Relaxed structures: SiO2

One point defect at a time was put into SiO2: O vacancy (site 1 of 3); Si vacancy. The perfect cell has 36 atoms. Its lattice was held, and the atoms relaxed.

A neutral O vacancy (site 1 of 3) in SiO2 (C2221), 36-atom cell, relaxed in PBEsol (Quantum ESPRESSO):
35
Lattice="0 0 8.3129 7.4731 4.4193 0 -7.4731 4.4193 0" pbc="T T T"
O -3.374 2.511 0.07
O -1.117 6.553 0.076
O 3.768 2.739 0.191
O 1.468 7.018 0.288
Si 2.472 1.766 0.387
O -0.763 2.448 0.429
Si -2.133 1.597 0.57
Si 0.295 5.932 0.571
O -5.077 5.768 1.961
O 0.194 5.578 2.148
O 5.173 5.631 2.13
Si 2.148 1.369 3.557
O -4.001 2.391 3.735
Si -0.266 5.745 3.689
Si 4.714 5.772 3.671
O -1.495 6.802 3.742
O 0.933 2.409 3.793
O -5.737 4.323 4.122
O 4.229 4.324 4.212
O -0.741 4.339 4.353
O -4.002 6.238 4.371
O -1.539 1.854 4.615
Si 4.701 2.834 4.637
O 0.986 6.269 4.563
Si 2.231 7.293 4.66
Si -0.267 2.845 4.784
O -4.78 2.85 6.206
O -2.374 7.199 6.199
O 0.273 2.724 6.307
Si 5.183 3.074 7.785
Si -4.725 3.175 7.786
Si 0.54 2.947 7.902
O -4.722 4.793 7.896
O 5.487 4.652 8.015
O 0.689 4.562 8.108

A neutral Si vacancy in SiO2 (C2221), 36-atom cell, spin-polarized, relaxed in PBEsol (Quantum ESPRESSO):
35
Lattice="0 0 8.3129 7.4731 4.4193 0 -7.4731 4.4193 0" pbc="T T T"
O -0.978 2.443 0.077
O 1.106 7.125 0.105
O 3.468 3.079 0.405
Si -2.258 1.521 0.465
Si 0.003 6.008 0.541
O -4.441 4.41 0.909
O -5.453 5.16 1.581
O 5.101 5.802 2.081
O 0.09 5.965 2.16
Si -5.16 5.649 3.245
O 1.193 2.357 3.539
Si 4.874 5.785 3.687
O -3.718 6.195 3.727
Si -0.078 5.847 3.763
O -5.542 4.3 4.035
O -0.486 4.309 4.085
O 4.382 4.315 4.15
O -3.694 2.451 4.204
O -1.244 6.851 4.251
O -1.202 1.748 4.418
Si -0.011 2.833 4.549
Si 4.699 2.794 4.613
O 1.26 6.254 4.613
Si 2.394 7.401 4.858
O 0.417 2.939 6.108
O 4.492 2.67 6.221
O -4.906 3.464 6.417
Si 0.391 3.037 7.739
Si 4.807 3.02 7.799
Si -4.895 3.207 8.035
O 5.433 4.536 7.994
O 1.704 2.09 8.093
O 0.466 4.589 8.212
O -3.636 2.232 8.278
O -1.471 6.419 8.31
